Relaxed structures: MgS

A uniaxial stress strained MgS along [001]. Positive strain is tensile. The atoms and the rest of the lattice relaxed, so that the only stress is the imposed one.

MgS (Fm-3m), relaxed in revPBE+D3(BJ) (GPAW):
{"group": "Fm-3m", "cell": {"a": 5.117}, "sites": [["Mg", "4a", 0, 0, 0], ["S", "4b", 0, 0, 0.5]]}

MgS (Fm-3m), +1% uniaxial strain along [001], relaxed in PBEsol (Quantum ESPRESSO):
{"group": "I4/mmm", "cell": {"a": 3.655, "c": 5.232}, "sites": [["Mg", "2a", 0, 0, 0], ["S", "2b", 0, 0, 0.5]]}

MgS (Fm-3m), +1% uniaxial strain along [001], relaxed in revPBE+D3(BJ) (GPAW):
{"group": "I4/mmm", "cell": {"a": 3.612, "c": 5.168}, "sites": [["Mg", "2a", 0, 0, 0], ["S", "2b", 0, 0, 0.5]]}

MgS (Fm-3m), +1% uniaxial strain along [001], relaxed in r2SCAN (VASP):
{"group": "I4/mmm", "cell": {"a": 3.664, "c": 5.245}, "sites": [["Mg", "2a", 0, 0, 0], ["S", "2b", 0, 0, 0.5]]}

MgS (Fm-3m), +2% uniaxial strain along [001], relaxed in PBEsol (Quantum ESPRESSO):
{"group": "I4/mmm", "cell": {"a": 3.648, "c": 5.284}, "sites": [["Mg", "2a", 0, 0, 0], ["S", "2b", 0, 0, 0.5]]}

MgS (Fm-3m), +2% uniaxial strain along [001], relaxed in revPBE+D3(BJ) (GPAW):
{"group": "I4/mmm", "cell": {"a": 3.606, "c": 5.219}, "sites": [["Mg", "2a", 0, 0, 0], ["S", "2b", 0, 0, 0.5]]}

MgS (Fm-3m), +2% uniaxial strain along [001], relaxed in r2SCAN (VASP):
{"group": "I4/mmm", "cell": {"a": 3.656, "c": 5.297}, "sites": [["Mg", "2a", 0, 0, 0], ["S", "2b", 0, 0, 0.5]]}

MgS (Fm-3m), +3% uniaxial strain along [001], relaxed in PBEsol (Quantum ESPRESSO):
{"group": "I4/mmm", "cell": {"a": 3.642, "c": 5.335}, "sites": [["Mg", "2a", 0, 0, 0], ["S", "2b", 0, 0, 0.5]]}

MgS (Fm-3m), +3% uniaxial strain along [001], relaxed in revPBE+D3(BJ) (GPAW):
{"group": "I4/mmm", "cell": {"a": 3.601, "c": 5.27}, "sites": [["Mg", "2a", 0, 0, 0], ["S", "2b", 0, 0, 0.5]]}

MgS (Fm-3m), +3% uniaxial strain along [001], relaxed in r2SCAN (VASP):
{"group": "I4/mmm", "cell": {"a": 3.649, "c": 5.349}, "sites": [["Mg", "2a", 0, 0, 0], ["S", "2b", 0, 0, 0.5]]}

MgS (Fm-3m), +3% uniaxial strain along [001], other dimensions held, relaxed in PBEsol (Quantum ESPRESSO):
{"group": "I4/mmm", "cell": {"a": 3.663, "c": 5.335}, "sites": [["Mg", "2a", 0, 0, 0], ["S", "2b", 0, 0, 0.5]]}

MgS (Fm-3m), +3% uniaxial strain along [001], other dimensions held, relaxed in revPBE+D3(BJ) (GPAW):
{"group": "I4/mmm", "cell": {"a": 3.618, "c": 5.27}, "sites": [["Mg", "2a", 0, 0, 0], ["S", "2b", 0, 0, 0.5]]}

MgS (Fm-3m), +3% uniaxial strain along [001], other dimensions held, relaxed in r2SCAN (VASP):
{"group": "I4/mmm", "cell": {"a": 3.672, "c": 5.349}, "sites": [["Mg", "2a", 0, 0, 0], ["S", "2b", 0, 0, 0.5]]}
